Relaxed structures: Ga3P2As

Biaxial strain was applied to Ga3P2As in the (0001) plane. Positive strain is tensile. Indices refer to the conventional cell of the ordered crystal (P3m1). On the cubic axes of the simpler crystal in which P and As aren't told apart, (0001) is of the type {111}. The atoms and the rest of the lattice relaxed, so that the only stress is the imposed one.

Ga3P2As (P3m1), relaxed in PBEsol (VASP):
{"group": "P3m1", "cell": {"a": 3.896, "c": 9.544}, "sites": [["As", "1b", "1/3", "2/3", 0.0839], ["Ga", "1a", 0, 0, 0.993], ["Ga", "1b", "1/3", "2/3", 0.3401], ["Ga", "1c", "2/3", "1/3", 0.6667], ["P", "1a", 0, 0, 0.7466], ["P", "1c", "2/3", "1/3", 0.4196]]}

Ga3P2As (P3m1), relaxed in WC (GPAW):
{"group": "P3m1", "cell": {"a": 3.925, "c": 9.613}, "sites": [["As", "1b", "1/3", "2/3", 0.0839], ["Ga", "1a", 0, 0, 0.9936], ["Ga", "1b", "1/3", "2/3", 0.3395], ["Ga", "1c", "2/3", "1/3", 0.6667], ["P", "1a", 0, 0, 0.7468], ["P", "1c", "2/3", "1/3", 0.4194]]}

Ga3P2As (P3m1), relaxed in MS2 (GPAW):
{"group": "P3m1", "cell": {"a": 3.928, "c": 9.625}, "sites": [["As", "1b", "1/3", "2/3", 0.0838], ["Ga", "1a", 0, 0, 0.994], ["Ga", "1b", "1/3", "2/3", 0.339], ["Ga", "1c", "2/3", "1/3", 0.6668], ["P", "1a", 0, 0, 0.747], ["P", "1c", "2/3", "1/3", 0.4193]]}

Ga3P2As (P3m1), -0.75% biaxial strain in the (0001) plane, relaxed in PBEsol (VASP):
{"group": "P3m1", "cell": {"a": 3.867, "c": 9.577}, "sites": [["As", "1b", "1/3", "2/3", 0.0845], ["Ga", "1a", 0, 0, 0.9924], ["Ga", "1b", "1/3", "2/3", 0.3396], ["Ga", "1c", "2/3", "1/3", 0.6662], ["P", "1a", 0, 0, 0.7471], ["P", "1c", "2/3", "1/3", 0.4201]]}

Ga3P2As (P3m1), -0.75% biaxial strain in the (0001) plane, relaxed in WC (GPAW):
{"group": "P3m1", "cell": {"a": 3.896, "c": 9.65}, "sites": [["As", "1b", "1/3", "2/3", 0.0845], ["Ga", "1a", 0, 0, 0.993], ["Ga", "1b", "1/3", "2/3", 0.339], ["Ga", "1c", "2/3", "1/3", 0.6662], ["P", "1a", 0, 0, 0.7473], ["P", "1c", "2/3", "1/3", 0.4199]]}

Ga3P2As (P3m1), -0.75% biaxial strain in the (0001) plane, relaxed in MS2 (GPAW):
{"group": "P3m1", "cell": {"a": 3.899, "c": 9.661}, "sites": [["As", "1b", "1/3", "2/3", 0.0844], ["Ga", "1a", 0, 0, 0.9934], ["Ga", "1b", "1/3", "2/3", 0.3386], ["Ga", "1c", "2/3", "1/3", 0.6663], ["P", "1a", 0, 0, 0.7475], ["P", "1c", "2/3", "1/3", 0.4198]]}

Ga3P2As (P3m1), -1.5% biaxial strain in the (0001) plane, relaxed in PBEsol (VASP):
{"group": "P3m1", "cell": {"a": 3.838, "c": 9.61}, "sites": [["As", "1b", "1/3", "2/3", 0.0851], ["Ga", "1a", 0, 0, 0.9918], ["Ga", "1b", "1/3", "2/3", 0.3391], ["Ga", "1c", "2/3", "1/3", 0.6657], ["P", "1a", 0, 0, 0.7476], ["P", "1c", "2/3", "1/3", 0.4207]]}

Ga3P2As (P3m1), -1.5% biaxial strain in the (0001) plane, relaxed in WC (GPAW):
{"group": "P3m1", "cell": {"a": 3.866, "c": 9.688}, "sites": [["As", "1b", "1/3", "2/3", 0.0852], ["Ga", "1a", 0, 0, 0.9924], ["Ga", "1b", "1/3", "2/3", 0.3385], ["Ga", "1c", "2/3", "1/3", 0.6657], ["P", "1a", 0, 0, 0.7478], ["P", "1c", "2/3", "1/3", 0.4205]]}

Ga3P2As (P3m1), -1.5% biaxial strain in the (0001) plane, relaxed in MS2 (GPAW):
{"group": "P3m1", "cell": {"a": 3.869, "c": 9.698}, "sites": [["As", "1b", "1/3", "2/3", 0.0851], ["Ga", "1a", 0, 0, 0.9928], ["Ga", "1b", "1/3", "2/3", 0.338], ["Ga", "1c", "2/3", "1/3", 0.6657], ["P", "1a", 0, 0, 0.748], ["P", "1c", "2/3", "1/3", 0.4203]]}

Ga3P2As (P3m1), -2.25% biaxial strain in the (0001) plane, relaxed in PBEsol (VASP):
{"group": "P3m1", "cell": {"a": 3.808, "c": 9.646}, "sites": [["As", "1b", "1/3", "2/3", 0.0858], ["Ga", "1a", 0, 0, 0.9912], ["Ga", "1b", "1/3", "2/3", 0.3386], ["Ga", "1c", "2/3", "1/3", 0.6652], ["P", "1a", 0, 0, 0.7481], ["P", "1c", "2/3", "1/3", 0.4212]]}

Ga3P2As (P3m1), -2.25% biaxial strain in the (0001) plane, relaxed in WC (GPAW):
{"group": "P3m1", "cell": {"a": 3.837, "c": 9.727}, "sites": [["As", "1b", "1/3", "2/3", 0.0858], ["Ga", "1a", 0, 0, 0.9918], ["Ga", "1b", "1/3", "2/3", 0.3379], ["Ga", "1c", "2/3", "1/3", 0.6651], ["P", "1a", 0, 0, 0.7484], ["P", "1c", "2/3", "1/3", 0.421]]}

Ga3P2As (P3m1), -2.25% biaxial strain in the (0001) plane, relaxed in MS2 (GPAW):
{"group": "P3m1", "cell": {"a": 3.84, "c": 9.736}, "sites": [["As", "1b", "1/3", "2/3", 0.0857], ["Ga", "1a", 0, 0, 0.9922], ["Ga", "1b", "1/3", "2/3", 0.3375], ["Ga", "1c", "2/3", "1/3", 0.6651], ["P", "1a", 0, 0, 0.7486], ["P", "1c", "2/3", "1/3", 0.4209]]}

Ga3P2As (P3m1), -2.25% biaxial strain in the (0001) plane, other dimensions held, relaxed in PBEsol (VASP):
{"group": "P3m1", "cell": {"a": 3.808, "c": 9.544}, "sites": [["As", "1b", "1/3", "2/3", 0.0854], ["Ga", "1a", 0, 0, 0.9916], ["Ga", "1b", "1/3", "2/3", 0.3391], ["Ga", "1c", "2/3", "1/3", 0.6656], ["P", "1a", 0, 0, 0.7476], ["P", "1c", "2/3", "1/3", 0.4207]]}

Ga3P2As (P3m1), -2.25% biaxial strain in the (0001) plane, other dimensions held, relaxed in WC (GPAW):
{"group": "P3m1", "cell": {"a": 3.837, "c": 9.613}, "sites": [["As", "1b", "1/3", "2/3", 0.0854], ["Ga", "1a", 0, 0, 0.9923], ["Ga", "1b", "1/3", "2/3", 0.3385], ["Ga", "1c", "2/3", "1/3", 0.6656], ["P", "1a", 0, 0, 0.7478], ["P", "1c", "2/3", "1/3", 0.4205]]}

Ga3P2As (P3m1), -2.25% biaxial strain in the (0001) plane, other dimensions held, relaxed in MS2 (GPAW):
{"group": "P3m1", "cell": {"a": 3.84, "c": 9.625}, "sites": [["As", "1b", "1/3", "2/3", 0.0853], ["Ga", "1a", 0, 0, 0.9927], ["Ga", "1b", "1/3", "2/3", 0.338], ["Ga", "1c", "2/3", "1/3", 0.6657], ["P", "1a", 0, 0, 0.748], ["P", "1c", "2/3", "1/3", 0.4203]]}
